Relaxed structures: GaSnTe2

Films of GaSnTe2 with (110) faces were cut to different thicknesses. Each has the bulk's composition, and bare surfaces. Indices refer to the conventional cell of the ordered crystal (P4/mmm). On the cubic axes of the simpler crystal in which Ga and Sn aren't told apart, (110) is of the type {100}. The in-plane lattice was held at the bulk's, and all atoms relaxed.

The (110) surface of GaSnTe2 (P4/mmm), 6.1 Å film, relaxed in r2SCAN (VASP):
8
Lattice="6.1082 0 0 0 6.1597 0 0 0 16.0407" pbc="T T F"
Te 3.054 3.08 6.33
Te 0 0 6.409
Sn 3.054 0 6.753
Ga 0 3.08 6.823
Ga 0 0 9.218
Sn 3.054 3.08 9.288
Te 0 3.08 9.631
Te 3.054 0 9.711

The (110) surface of GaSnTe2 (P4/mmm), 6.1 Å film, relaxed in PBEsol (GPAW):
8
Lattice="6.0439 0 0 0 6.0679 0 0 0 16.0407" pbc="T T F"
Te 3.022 3.034 6.323
Te 0 0 6.415
Sn 3.022 0 6.78
Ga 0 3.034 6.819
Ga 0 0 9.222
Sn 3.022 3.034 9.261
Te 0 3.034 9.625
Te 3.022 0 9.718

The (110) surface of GaSnTe2 (P4/mmm), 9.1 Å film, relaxed in r2SCAN (VASP):
12
Lattice="6.1082 0 0 0 6.1597 0 0 0 19.0814" pbc="T T F"
Te 3.054 3.08 6.333
Te 0 0 6.413
Sn 3.054 0 6.552
Ga 0 3.08 6.695
Ga 0 0 9.541
Te 3.054 0 9.541
Te 0 3.08 9.541
Sn 3.054 3.08 9.541
Ga 0 3.08 12.387
Sn 3.054 0 12.529
Te 0 0 12.669
Te 3.054 3.08 12.748

The (110) surface of GaSnTe2 (P4/mmm), 9.1 Å film, relaxed in PBEsol (GPAW):
12
Lattice="6.0439 0 0 0 6.0679 0 0 0 19.0814" pbc="T T F"
Te 3.022 3.034 6.36
Te 0 0 6.463
Sn 3.022 0 6.581
Ga 0 3.034 6.717
Ga 0 0 9.541
Te 3.022 0 9.541
Te 0 3.034 9.541
Sn 3.022 3.034 9.541
Ga 0 3.034 12.365
Sn 3.022 0 12.501
Te 0 0 12.618
Te 3.022 3.034 12.721

The (110) surface of GaSnTe2 (P4/mmm), 12.2 Å film, relaxed in r2SCAN (VASP):
16
Lattice="6.1082 0 0 0 6.1597 0 0 0 22.1222" pbc="T T F"
Te 3.054 3.08 6.242
Te 0 0 6.404
Sn 3.054 0 6.546
Ga 0 3.08 6.707
Ga 0 0 9.348
Sn 3.054 3.08 9.292
Te 3.054 0 9.507
Te 0 3.08 9.526
Te 0 0 12.596
Te 3.054 3.08 12.615
Sn 3.054 0 12.831
Ga 0 3.08 12.774
Ga 0 0 15.415
Sn 3.054 3.08 15.576
Te 0 3.08 15.718
Te 3.054 0 15.88

The (110) surface of GaSnTe2 (P4/mmm), 12.2 Å film, relaxed in PBEsol (GPAW):
16
Lattice="6.0439 0 0 0 6.0679 0 0 0 22.1222" pbc="T T F"
Te 3.022 3.034 6.292
Te 0 0 6.495
Sn 3.022 0 6.618
Ga 0 3.034 6.769
Sn 3.022 3.034 9.328
Ga 0 0 9.43
Te 3.022 0 9.563
Te 0 3.034 9.586
Te 0 0 12.536
Te 3.022 3.034 12.559
Ga 0 3.034 12.692
Sn 3.022 0 12.794
Ga 0 0 15.353
Sn 3.022 3.034 15.504
Te 0 3.034 15.627
Te 3.022 0 15.83

The (110) surface of GaSnTe2 (P4/mmm), 15.2 Å film, relaxed in r2SCAN (VASP):
20
Lattice="6.1082 0 0 0 6.1597 0 0 0 25.1629" pbc="T T F"
Te 3.054 3.08 6.238
Te 0 0 6.363
Sn 3.054 0 6.49
Ga 0 3.08 6.678
Ga 0 0 9.395
Sn 3.054 3.08 9.352
Te 3.054 0 9.451
Te 0 3.08 9.514
Te 0 0 12.581
Sn 3.054 0 12.581
Ga 0 3.08 12.581
Te 3.054 3.08 12.581
Te 0 3.08 15.649
Te 3.054 0 15.712
Ga 0 0 15.768
Sn 3.054 3.08 15.811
Ga 0 3.08 18.484
Sn 3.054 0 18.673
Te 0 0 18.8
Te 3.054 3.08 18.925

The (110) surface of GaSnTe2 (P4/mmm), 15.2 Å film, relaxed in PBEsol (GPAW):
20
Lattice="6.0439 0 0 0 6.0679 0 0 0 25.1629" pbc="T T F"
Te 3.022 3.034 6.299
Te 0 0 6.467
Sn 3.022 0 6.564
Ga 0 3.034 6.758
Sn 3.022 3.034 9.392
Ga 0 0 9.459
Te 3.022 0 9.507
Te 0 3.034 9.587
Te 0 0 12.581
Sn 3.022 0 12.581
Ga 0 3.034 12.581
Te 3.022 3.034 12.581
Te 0 3.034 15.576
Ga 0 0 15.704
Te 3.022 0 15.656
Sn 3.022 3.034 15.771
Ga 0 3.034 18.405
Sn 3.022 0 18.599
Te 0 0 18.696
Te 3.022 3.034 18.863
